Relaxed structures: MgSiN2

Biaxial strain was applied to MgSiN2 in the (001) plane. Positive strain is tensile. Indices refer to the conventional cell of the ordered crystal (I-42d). The atoms and the rest of the lattice relaxed, so that the only stress is the imposed one.

MgSiN2 (I-42d), relaxed in vdW-DF2 (VASP):
{"group": "I-42d", "cell": {"a": 4.628, "c": 8.242}, "sites": [["Mg", "4a", 0, 0, 0], ["N", "8d", 0.1887, 0.75, 0.625], ["Si", "4b", 0, 0, 0.5]]}

MgSiN2 (I-42d), +1% biaxial strain in the (001) plane, relaxed in r2SCAN (VASP):
{"group": "I-42d", "cell": {"a": 4.633, "c": 7.89}, "sites": [["Mg", "4a", 0, 0, 0], ["N", "8d", 0.1871, 0.75, 0.625], ["Si", "4b", 0, 0, 0.5]]}

MgSiN2 (I-42d), +1% biaxial strain in the (001) plane, relaxed in PBEsol (Quantum ESPRESSO):
{"group": "I-42d", "cell": {"a": 4.657, "c": 7.866}, "sites": [["Mg", "4a", 0, 0, 0], ["N", "8d", 0.1873, 0.75, 0.625], ["Si", "4b", 0, 0, 0.5]]}

MgSiN2 (I-42d), +1% biaxial strain in the (001) plane, relaxed in LDA (VASP):
{"group": "I-42d", "cell": {"a": 4.614, "c": 7.842}, "sites": [["Mg", "4a", 0, 0, 0], ["N", "8d", 0.1889, 0.75, 0.625], ["Si", "4b", 0, 0, 0.5]]}

MgSiN2 (I-42d), +1% biaxial strain in the (001) plane, relaxed in vdW-DF2 (VASP):
{"group": "I-42d", "cell": {"a": 4.674, "c": 8.131}, "sites": [["Mg", "4a", 0, 0, 0], ["N", "8d", 0.1879, 0.75, 0.625], ["Si", "4b", 0, 0, 0.5]]}

MgSiN2 (I-42d), +2% biaxial strain in the (001) plane, relaxed in r2SCAN (VASP):
{"group": "I-42d", "cell": {"a": 4.679, "c": 7.765}, "sites": [["Mg", "4a", 0, 0, 0], ["N", "8d", 0.1865, 0.75, 0.625], ["Si", "4b", 0, 0, 0.5]]}

MgSiN2 (I-42d), +2% biaxial strain in the (001) plane, relaxed in PBEsol (Quantum ESPRESSO):
{"group": "I-42d", "cell": {"a": 4.703, "c": 7.733}, "sites": [["Mg", "4a", 0, 0, 0], ["N", "8d", 0.1868, 0.75, 0.625], ["Si", "4b", 0, 0, 0.5]]}

MgSiN2 (I-42d), +2% biaxial strain in the (001) plane, relaxed in LDA (VASP):
{"group": "I-42d", "cell": {"a": 4.66, "c": 7.709}, "sites": [["Mg", "4a", 0, 0, 0], ["N", "8d", 0.1883, 0.75, 0.625], ["Si", "4b", 0, 0, 0.5]]}

MgSiN2 (I-42d), +2% biaxial strain in the (001) plane, relaxed in vdW-DF2 (VASP):
{"group": "I-42d", "cell": {"a": 4.721, "c": 8.019}, "sites": [["Mg", "4a", 0, 0, 0], ["N", "8d", 0.1871, 0.75, 0.625], ["Si", "4b", 0, 0, 0.5]]}

MgSiN2 (I-42d), +3% biaxial strain in the (001) plane, relaxed in r2SCAN (VASP):
{"group": "I-42d", "cell": {"a": 4.725, "c": 7.637}, "sites": [["Mg", "4a", 0, 0, 0], ["N", "8d", 0.1858, 0.75, 0.625], ["Si", "4b", 0, 0, 0.5]]}

MgSiN2 (I-42d), +3% biaxial strain in the (001) plane, relaxed in PBEsol (Quantum ESPRESSO):
{"group": "I-42d", "cell": {"a": 4.749, "c": 7.599}, "sites": [["Mg", "4a", 0, 0, 0], ["N", "8d", 0.1862, 0.75, 0.625], ["Si", "4b", 0, 0, 0.5]]}

MgSiN2 (I-42d), +3% biaxial strain in the (001) plane, relaxed in LDA (VASP):
{"group": "I-42d", "cell": {"a": 4.705, "c": 7.573}, "sites": [["Mg", "4a", 0, 0, 0], ["N", "8d", 0.1878, 0.75, 0.625], ["Si", "4b", 0, 0, 0.5]]}

MgSiN2 (I-42d), +3% biaxial strain in the (001) plane, relaxed in vdW-DF2 (VASP):
{"group": "I-42d", "cell": {"a": 4.767, "c": 7.905}, "sites": [["Mg", "4a", 0, 0, 0], ["N", "8d", 0.1863, 0.75, 0.625], ["Si", "4b", 0, 0, 0.5]]}

MgSiN2 (I-42d), +3% biaxial strain in the (001) plane, other dimensions held, relaxed in r2SCAN (VASP):
{"group": "I-42d", "cell": {"a": 4.725, "c": 8.013}, "sites": [["Mg", "4a", 0, 0, 0], ["N", "8d", 0.1831, 0.75, 0.625], ["Si", "4b", 0, 0, 0.5]]}

MgSiN2 (I-42d), +3% biaxial strain in the (001) plane, other dimensions held, relaxed in PBEsol (Quantum ESPRESSO):
{"group": "I-42d", "cell": {"a": 4.749, "c": 7.995}, "sites": [["Mg", "4a", 0, 0, 0], ["N", "8d", 0.183, 0.75, 0.625], ["Si", "4b", 0, 0, 0.5]]}

MgSiN2 (I-42d), +3% biaxial strain in the (001) plane, other dimensions held, relaxed in LDA (VASP):
{"group": "I-42d", "cell": {"a": 4.705, "c": 7.973}, "sites": [["Mg", "4a", 0, 0, 0], ["N", "8d", 0.1847, 0.75, 0.625], ["Si", "4b", 0, 0, 0.5]]}

MgSiN2 (I-42d), +3% biaxial strain in the (001) plane, other dimensions held, relaxed in vdW-DF2 (VASP):
{"group": "I-42d", "cell": {"a": 4.767, "c": 8.241}, "sites": [["Mg", "4a", 0, 0, 0], ["N", "8d", 0.1847, 0.75, 0.625], ["Si", "4b", 0, 0, 0.5]]}
